Hexagonal HoFe3B3 from first principles

The starting structure is that of HoAl3C3 (P63/mmc), with Al replaced by Fe, and C replaced by B.

Method
VASP relaxed the atoms and the lattice in PBE, with PBE PAW potentials (B, Fe_pv, Ho_3), a 520 eV cutoff, Gaussian smearing of 0.1 eV and 9×9×1 k-points along the computed cell's own vectors. The spins are collinear and spin–orbit coupling is left out, so no moment has an orbital part. An atom's moment is the part within a sphere round it, so the atoms' moments needn't add up to the cell's. In a test, such moments on V to Ni lay typically 0.2 to 0.4 μB from measured ordered moments. In a test, a search of spin orders like the one below ended with antiparallel spins for three in four known antiferromagnets, and with parallel ones for seven in eight ferromagnets.

Computing times, on virtual CPUs of a shared Intel Xeon server
Method | k-points | Work | Runs | Total CPU time
PBE (VASP) | 9×9×1 | 1 cell of 28 atoms, relaxed | 7 | 4.8 h
A total includes any relaxation, mostly from another method's geometry, and further runs for band edges, spin states, other properties or references, whose cells and meshes can differ.

The 4f electrons of Ho are frozen in the core, as in Ho³⁺, so no computed moment includes theirs. By Hund's rules the free ion has 10 μB, from spin and orbit together, and a crystal's field can lower that. The PBE formation energy is against the pure elements, each relaxed by the same method, and has no fitted corrections. In a test on known compounds, such values lay typically 0.05 eV per atom from measured enthalpies, and over 0.18 in one case of ten. It doesn't show whether the crystal is stable against other compounds.

Structure
The crystal is hexagonal (P63/mmc). Its 28-atom cell in extended XYZ format, in Å:
28
Lattice="3.4379 0 0 -1.7189 2.9773 0 0 0 32.7794" pbc="T T T"
B 1.719 0.992 1.898
B 0 1.985 4.097
B 1.719 0.992 6.297
B 0 1.985 10.093
B 1.719 0.992 12.292
B 0 1.985 14.492
B 1.719 0.992 18.288
B 0 1.985 20.487
B 1.719 0.992 22.686
B 0 1.985 26.483
B 1.719 0.992 28.682
B 0 1.985 30.881
Fe 0 1.985 2.219
Fe 1.719 0.992 4.097
Fe 0 1.985 5.976
Fe 1.719 0.992 10.414
Fe 0 1.985 12.292
Fe 1.719 0.992 14.17
Fe 0 1.985 18.609
Fe 1.719 0.992 20.487
Fe 0 1.985 22.365
Fe 1.719 0.992 26.804
Fe 0 1.985 28.682
Fe 1.719 0.992 30.56
Ho 0 0 0
Ho 0 0 8.195
Ho 0 0 16.39
Ho 0 0 24.585

Spin moments in μB, without the 4f electrons of Ho, in the same order of atoms:
PBE: −0.10 −0.13 −0.10 −0.10 −0.13 −0.10 0.10 0.13 0.10 0.10 0.13 0.10 1.11 1.54 1.02 1.02 1.54 1.11 −1.11 −1.54 −1.02 −1.02 −1.54 −1.11 0.00 −0.09 0.00 0.09

Results
Net spin moment of the 28-atom cell, without the 4f electrons of Ho: PBE gives 0.00 μB
Formation energy: PBE gives −0.066 eV/atom
Volume: PBE gives 11.98 Å³ per atom

In PBE the state given has antiparallel spins that cancel, and no gap or one of under 0.1 eV. Its spins started with sizes of 3 μB on Fe. The cell was doubled to hold this order. The crystal was first relaxed from a start with parallel spins, and two other patterns of signs were then tried at that geometry. The lower lay 1 meV per atom of Fe below the first state, so it was relaxed in its turn and is the one given. The first had parallel spins, with a net moment of 12.48 μB for this cell. So small a difference leaves the true order open. The relaxation kept the symmetry of the atoms and their starting spins. Any distortions of under 0.02 Å were then averaged out.